Crystal record: AsCl5 (I4/m)

The starting structure is that of BiF5 (I4/m), with Bi replaced by As and F replaced by Cl.

Method
We optimised the atoms and lattice with plane-wave rev-vdW-DF2 in VASP, keeping the symmetry. We then ran the hybrid HSE06@PBE (GPAW) on the result.

Computing times, on virtual CPUs of a shared server
Method | k-points | One run
rev-vdW-DF2 (VASP) | 9×9×9 | not given
HSE06@PBE (GPAW) | 5×5×5 | 4.2 min on 4 CPUs
One run is the wall time to compute the 6-atom cell from scratch, at fixed geometry with those k-points, plus any analysis of its bands, orbitals and charges, which differs between methods.

A machine-learned potential finds that this structure, once disturbed, distorts and gains at least 118 meV per atom.

Structure
The crystal is tetragonal (I4/m). Its primitive cell in extended XYZ format, in Å:
6
Lattice="-3.8129 3.8129 2.5118 3.8129 -3.8129 2.5118 3.8129 3.8129 -2.5118" pbc="T T T"
Cl 3.241 1.658 2.512
Cl 0 0 2.512
Cl 0.572 2.155 0
Cl -1.658 3.241 2.512
Cl 5.471 0.572 0
As 0 0 0

As has 6 Cl at 2.23 to 2.51 Å.

Properties
Method | Band gap (eV) | Formation energy (eV/atom) | Volume per atom (Å³)
rev-vdW-DF2 | 0.33 | −0.459 | 24.34
HSE06@PBE | 1.49 | n/a | n/a

In rev-vdW-DF2 the gap is indirect; the valence edge is mainly Cl p; the conduction edge is mainly Cl p and As s. Local-orbital LDA in the program CP2K disagrees on the volume per atom, giving 22.09 Å³.